Relaxed structures: Hf2Nb2Zn

In Hf2Nb2Zn, every Zn atom was replaced by Cu, Ga or In. Each began in the structure of Hf2Nb2Zn, and the atoms and the lattice relaxed within its symmetry.

Hf2Nb2Zn (I4/mmm), relaxed in optB86b-vdW (VASP):
{"group": "I4/mmm", "cell": {"a": 3.349, "c": 16.61}, "sites": [["Hf", "4e", 0, 0, 0.4007], ["Nb", "4e", 0, 0, 0.2046], ["Zn", "2a", 0, 0, 0]]}

Hf2Nb2Zn (I4/mmm), relaxed in OFR2 (VASP):
{"group": "I4/mmm", "cell": {"a": 3.33, "c": 16.553}, "sites": [["Hf", "4e", 0, 0, 0.4008], ["Nb", "4e", 0, 0, 0.205], ["Zn", "2a", 0, 0, 0]]}

Hf2Nb2Zn (I4/mmm), relaxed in r2SCAN+SOC (our DFT code):
{"group": "I4/mmm", "cell": {"a": 3.351, "c": 16.694}, "sites": [["Hf", "4e", 0, 0, 0.4008], ["Nb", "4e", 0, 0, 0.2052], ["Zn", "2a", 0, 0, 0]]}

Hf2Nb2Zn (I4/mmm), relaxed in HISS (our DFT code):
{"group": "I4/mmm", "cell": {"a": 3.355, "c": 16.928}, "sites": [["Hf", "4e", 0, 0, 0.3985], ["Nb", "4e", 0, 0, 0.2062], ["Zn", "2a", 0, 0, 0]]}

Hf2Nb2Zn (I4/mmm), relaxed in HSE06 (our DFT code):
{"group": "I4/mmm", "cell": {"a": 3.351, "c": 16.942}, "sites": [["Hf", "4e", 0, 0, 0.3983], ["Nb", "4e", 0, 0, 0.206], ["Zn", "2a", 0, 0, 0]]}

Hf2Nb2Cu (I4/mmm), relaxed in PBEsol (our DFT code):
{"group": "I4/mmm", "cell": {"a": 3.296, "c": 16.366}, "sites": [["Cu", "2a", 0, 0, 0], ["Hf", "4e", 0, 0, 0.4032], ["Nb", "4e", 0, 0, 0.2039]]}

Hf2Nb2Cu (I4/mmm), relaxed in OFR2 (VASP):
{"group": "I4/mmm", "cell": {"a": 3.298, "c": 16.42}, "sites": [["Cu", "2a", 0, 0, 0], ["Hf", "4e", 0, 0, 0.4031], ["Nb", "4e", 0, 0, 0.2039]]}

Hf2Nb2Cu (I4/mmm), relaxed in r2SCAN+SOC (our DFT code):
{"group": "I4/mmm", "cell": {"a": 3.319, "c": 16.554}, "sites": [["Cu", "2a", 0, 0, 0], ["Hf", "4e", 0, 0, 0.4029], ["Nb", "4e", 0, 0, 0.2042]]}

Hf2Nb2Cu (I4/mmm), relaxed in HISS (our DFT code):
{"group": "I4/mmm", "cell": {"a": 3.324, "c": 16.776}, "sites": [["Cu", "2a", 0, 0, 0], ["Hf", "4e", 0, 0, 0.4012], ["Nb", "4e", 0, 0, 0.205]]}

Hf2Nb2Cu (I4/mmm), relaxed in HSE06 (our DFT code):
{"group": "I4/mmm", "cell": {"a": 3.332, "c": 16.671}, "sites": [["Cu", "2a", 0, 0, 0], ["Hf", "4e", 0, 0, 0.4011], ["Nb", "4e", 0, 0, 0.2054]]}

Hf2Nb2Ga (I4/mmm), relaxed in PBEsol (our DFT code):
{"group": "I4/mmm", "cell": {"a": 3.369, "c": 16.171}, "sites": [["Ga", "2a", 0, 0, 0], ["Hf", "4e", 0, 0, 0.4014], ["Nb", "4e", 0, 0, 0.2042]]}

Hf2Nb2Ga (I4/mmm), relaxed in OFR2 (VASP):
{"group": "I4/mmm", "cell": {"a": 3.372, "c": 16.205}, "sites": [["Ga", "2a", 0, 0, 0], ["Hf", "4e", 0, 0, 0.4015], ["Nb", "4e", 0, 0, 0.2041]]}

Hf2Nb2Ga (I4/mmm), relaxed in r2SCAN+SOC (our DFT code):
{"group": "I4/mmm", "cell": {"a": 3.392, "c": 16.36}, "sites": [["Ga", "2a", 0, 0, 0], ["Hf", "4e", 0, 0, 0.4014], ["Nb", "4e", 0, 0, 0.2041]]}

Hf2Nb2Ga (I4/mmm), relaxed in HISS (our DFT code):
{"group": "I4/mmm", "cell": {"a": 3.393, "c": 16.481}, "sites": [["Ga", "2a", 0, 0, 0], ["Hf", "4e", 0, 0, 0.3998], ["Nb", "4e", 0, 0, 0.2048]]}

Hf2Nb2Ga (I4/mmm), relaxed in HSE06 (our DFT code):
{"group": "I4/mmm", "cell": {"a": 3.4, "c": 16.453}, "sites": [["Ga", "2a", 0, 0, 0], ["Hf", "4e", 0, 0, 0.3996], ["Nb", "4e", 0, 0, 0.2049]]}

Hf2Nb2In (I4/mmm), relaxed in optB86b-vdW (VASP):
{"group": "I4/mmm", "cell": {"a": 3.421, "c": 17.148}, "sites": [["Hf", "4e", 0, 0, 0.391], ["In", "2a", 0, 0, 0], ["Nb", "4e", 0, 0, 0.2057]]}

Hf2Nb2In (I4/mmm), relaxed in OFR2 (VASP):
{"group": "I4/mmm", "cell": {"a": 3.407, "c": 17.05}, "sites": [["Hf", "4e", 0, 0, 0.3912], ["In", "2a", 0, 0, 0], ["Nb", "4e", 0, 0, 0.2059]]}

Hf2Nb2In (I4/mmm), relaxed in r2SCAN+SOC (our DFT code):
{"group": "I4/mmm", "cell": {"a": 3.43, "c": 17.184}, "sites": [["Hf", "4e", 0, 0, 0.3912], ["In", "2a", 0, 0, 0], ["Nb", "4e", 0, 0, 0.206]]}
